Relaxed structures: Pd

Superlattices of Pd and Ni were built with (001) interfaces. Each has n planes of Pd and then n of Ni, and n was varied. Each stands free: its atoms and lattice relaxed, so the two kinds of layer share one in-plane lattice. The two pure crystals are given unstrained, in the same structure.

NiPd (P4/mmm), 1 + 1 superlattice, spin-polarized, relaxed in PBE (VASP):
{"group": "P4/mmm", "cell": {"a": 2.709, "c": 3.608}, "sites": [["Ni", "1a", 0, 0, 0], ["Pd", "1d", 0.5, 0.5, 0.5]]}

NiPd (P4/mmm), 3 + 3 superlattice, spin-polarized, relaxed in PBE (VASP):
{"group": "P4/mmm", "cell": {"a": 2.7, "c": 10.85}, "sites": [["Ni", "1d", 0.5, 0.5, 0.5], ["Ni", "2g", 0, 0, 0.3578], ["Pd", "1a", 0, 0, 0], ["Pd", "2h", 0.5, 0.5, 0.1917]]}

NiPd (P4/nmm), 4 + 4 superlattice, spin-polarized, relaxed in PBE (VASP):
{"group": "P4/nmm", "origin": 2, "cell": {"a": 2.698, "c": 14.477}, "sites": [["Ni", "2c", 0.25, 0.25, 0.3395], ["Ni", "2c", 0.25, 0.25, 0.5541], ["Pd", "2c", 0.25, 0.25, 0.0717], ["Pd", "2c", 0.25, 0.25, 0.7848]]}
